Pb2ZrTaO6 (R3m)

This crystal was derived from Pb2ZrNbO6 (R3m; itself made from Pb2ZrTiO6 by substitution) by replacing Nb by Ta.

Structure relaxed by r2SCAN in our DFT code. Relaxed separately: the hybrid HSE06 (our DFT code) and the machine-learned potential SevenNet-0.

Computing times, on virtual CPUs of a shared AMD EPYC server
Method | k-points | One run
r2SCAN (our DFT code) | 7×7×7 | 72 s on 1 CPU
r2SCAN-L (VASP) | 7×7×7 | not given
rSCAN (VASP) | 7×7×7 | not given
HSE06 (our DFT code) | 7×7×7 | 80 s on 6 CPUs
SevenNet-0 | n/a | under 1 s on 1 CPU
One run is the wall time to compute the 10-atom cell from scratch, at fixed geometry with those k-points, plus any analysis of its bands, orbitals and charges, which differs between methods.

HSE06 tends to make a metal's bands too wide and its moments too large, so a GGA is often nearer to measurement. The density of states is a broadened average over interpolated bands, and can be 20% or more from the value at the Fermi level itself. A review of the runs doubts the band gap, density of states and highest phonon at Γ from HSE06 (our DFT code), as a missing or small moment may come from starting with too little spin, or none.

Property | r2SCAN | HSE06 | SevenNet-0
Formation energy (eV/atom) | −2.453 | −2.252 | −2.280
Volume per atom (Å³) | 13.95 | 13.85 | 14.40
Density of states at E_F (states/eV per atom) | 0.43 | 0.40 | n/a
Highest phonon at Γ (cm⁻¹) | 791 | n/a | 745

It has no band gap in r2SCAN, and the states at the Fermi level are mainly Pb p, Ta d and Zr d. It has none in HSE06 either.

At 0 K, r2SCAN finds it unstable, with imaginary vibration at the zone centre (down to 48i cm⁻¹). Local-orbital PBEsol in the program CP2K relaxes the crystal into a higher symmetry, or very nearly so.

data_Pb2ZrTaO6
_symmetry_space_group_name_H-M 'R3m'
_symmetry_Int_Tables_number 160
_cell_length_a 5.817
_cell_length_b 5.817
_cell_length_c 14.281
_cell_angle_alpha 90
_cell_angle_beta 90
_cell_angle_gamma 120
loop_
_atom_site_label
_atom_site_fract_x
_atom_site_fract_y
_atom_site_fract_z
O1 0.168 0.336 0.0838
O2 0.0143 0.5071 0.2462
Zr1 0 0 0.9924
Ta1 0 0 0.493
Pb1 0 0 0.2288
Pb2 0 0 0.7281